Relaxed structures: Sr2CuO2ClI

One point defect at a time was put into Sr2CuO2ClI: O vacancy; Cu-on-Sr antisite (site 2 of 2); I vacancy. The perfect cell has 35 atoms. Its lattice was held, and the atoms relaxed.

A neutral O vacancy in Sr2CuO2ClI (I4mm), 35-atom cell, relaxed in r2SCAN:
34
Lattice="-3.984 -7.968 0 7.968 -3.984 0 -1.992 5.976 9.171" pbc="T T T"
Sr 3.972 -8.027 0.043
Sr 0.012 -3.925 0.043
Sr 0 0 0.047
Cu 1.955 -9.977 1.641
O 1.863 -8.07 1.646
O -1.829 -8.043 1.649
Cu -1.929 -5.975 1.65
Cu 5.913 -5.977 1.65
O -1.992 -3.984 1.65
O 2.121 -3.882 1.646
O 5.813 -3.909 1.649
Cu 2.029 -1.975 1.641
O 3.961 -6.057 1.652
O -3.866 -6.034 1.66
Cu 1.992 -5.976 1.651
O 0.023 -5.895 1.652
O -0.118 -1.934 1.66
Sr 3.982 -8.027 3.348
Sr 0.002 -3.925 3.348
Sr 0.007 -7.858 3.433
Sr 3.977 -4.094 3.433
Sr 0 0 3.354
Cl -1.985 -5.955 4.527
Cl 1.992 -5.976 4.514
Cl -1.999 -2.013 4.527
Cl 2.046 -1.979 4.466
Cl 5.922 -2.005 4.466
I 3.975 -3.964 7.335
I 0 0 7.308
I 3.992 -0.02 7.335
I -3.963 -3.969 7.374
I -0.021 -3.999 7.374
Sr -1.979 -1.885 9.13
Sr 1.979 1.885 9.13

A neutral O vacancy in Sr2CuO2ClI (I4mm), 35-atom cell, relaxed in PBEsol:
34
Lattice="-3.9502 -7.9004 0 7.9004 -3.9502 0 -1.9751 5.9253 8.9751" pbc="T T T"
Sr 3.939 -7.955 0.021
Sr 0.011 -3.896 0.021
Sr 0 0 0.023
Cu 1.943 -9.89 1.603
O -1.811 -7.97 1.612
O 1.842 -7.994 1.609
O -3.846 -5.983 1.625
O 3.926 -6.009 1.618
Cu -1.916 -5.927 1.611
Cu 1.975 -5.925 1.612
Cu 5.866 -5.923 1.611
O 0.024 -5.842 1.618
O -1.975 -3.95 1.615
O 2.108 -3.857 1.609
O 5.762 -3.88 1.612
Cu 2.007 -1.96 1.603
O -0.105 -1.917 1.625
Sr 3.948 -7.956 3.303
Sr 0.002 -3.894 3.303
Sr 0 0 3.308
Sr 0.007 -7.788 3.381
Sr 3.943 -4.062 3.381
Cl 2.032 -1.963 4.393
Cl 5.868 -1.988 4.393
Cl -1.97 -5.904 4.464
Cl 1.975 -5.925 4.454
Cl -1.981 -1.997 4.464
I 3.941 -3.928 7.15
I 0 0 7.118
I 3.96 -0.022 7.15
I -0.022 -3.965 7.192
I -3.928 -3.936 7.192
Sr -1.963 -1.869 8.911
Sr 1.963 1.869 8.911

A neutral Cu-on-Sr antisite (site 2 of 2) in Sr2CuO2ClI (I4mm), 35-atom cell, relaxed in r2SCAN:
{"group": "I4", "cell": {"a": 8.908, "c": 18.342}, "sites": [["Cl", "2a", 0, 0, 0.5496], ["Cl", "8c", 0.1039, 0.3108, 0.0461], ["Cu", "2a", 0, 0, 0.3944], ["Cu", "2a", 0, 0, 0.9157], ["Cu", "8c", 0.1018, 0.3036, 0.8943], ["I", "2a", 0, 0, 0.2065], ["I", "8c", 0.1042, 0.3081, 0.7003], ["O", "4b", 0, 0.5, 0.3911], ["O", "8c", 0.0935, 0.8115, 0.8914], ["O", "8c", 0.1035, 0.8018, 0.3927], ["Sr", "2a", 0, 0, 0.7706], ["Sr", "8c", 0.0989, 0.2983, 0.3051], ["Sr", "8c", 0.1081, 0.3029, 0.4912]]}

A neutral Cu-on-Sr antisite (site 2 of 2) in Sr2CuO2ClI (I4mm), 35-atom cell, relaxed in PBEsol:
{"group": "I4", "cell": {"a": 8.833, "c": 17.95}, "sites": [["Cl", "2a", 0, 0, 0.5521], ["Cl", "8c", 0.104, 0.3113, 0.0477], ["Cu", "2a", 0, 0, 0.3941], ["Cu", "2a", 0, 0, 0.9172], ["Cu", "8c", 0.1019, 0.3039, 0.8942], ["I", "2a", 0, 0, 0.2047], ["I", "8c", 0.1043, 0.3085, 0.6988], ["O", "4b", 0, 0.5, 0.3908], ["O", "8c", 0.0939, 0.811, 0.8915], ["O", "8c", 0.1034, 0.8021, 0.3927], ["Sr", "2a", 0, 0, 0.7696], ["Sr", "8c", 0.0991, 0.2982, 0.3036], ["Sr", "8c", 0.1077, 0.3026, 0.4923]]}

A neutral I vacancy in Sr2CuO2ClI (I4mm), 35-atom cell, relaxed in r2SCAN:
{"group": "I4", "cell": {"a": 8.908, "c": 18.342}, "sites": [["Cl", "2a", 0, 0, 0.5463], ["Cl", "8c", 0.0995, 0.2972, 0.046], ["Cu", "2a", 0, 0, 0.3887], ["Cu", "8c", 0.1013, 0.2993, 0.8901], ["I", "8c", 0.1212, 0.306, 0.6989], ["O", "4b", 0, 0.5, 0.3916], ["O", "8c", 0.0986, 0.8002, 0.8887], ["O", "8c", 0.1005, 0.8012, 0.3884], ["Sr", "2a", 0, 0, 0.8002], ["Sr", "2a", 0, 0, 0.9793], ["Sr", "8c", 0.0995, 0.3004, 0.484], ["Sr", "8c", 0.1008, 0.3065, 0.3055]]}

A neutral I vacancy in Sr2CuO2ClI (I4mm), 35-atom cell, relaxed in PBEsol:
{"group": "I4", "cell": {"a": 8.833, "c": 17.95}, "sites": [["Cl", "2a", 0, 0, 0.5479], ["Cl", "8c", 0.0995, 0.297, 0.0479], ["Cu", "2a", 0, 0, 0.3889], ["Cu", "8c", 0.1013, 0.2995, 0.8898], ["I", "8c", 0.1174, 0.3051, 0.6974], ["O", "4b", 0, 0.5, 0.3915], ["O", "8c", 0.0987, 0.8002, 0.8887], ["O", "8c", 0.1003, 0.8012, 0.388], ["Sr", "2a", 0, 0, 0.7988], ["Sr", "2a", 0, 0, 0.9806], ["Sr", "8c", 0.0996, 0.3003, 0.4852], ["Sr", "8c", 0.1011, 0.3065, 0.3039]]}
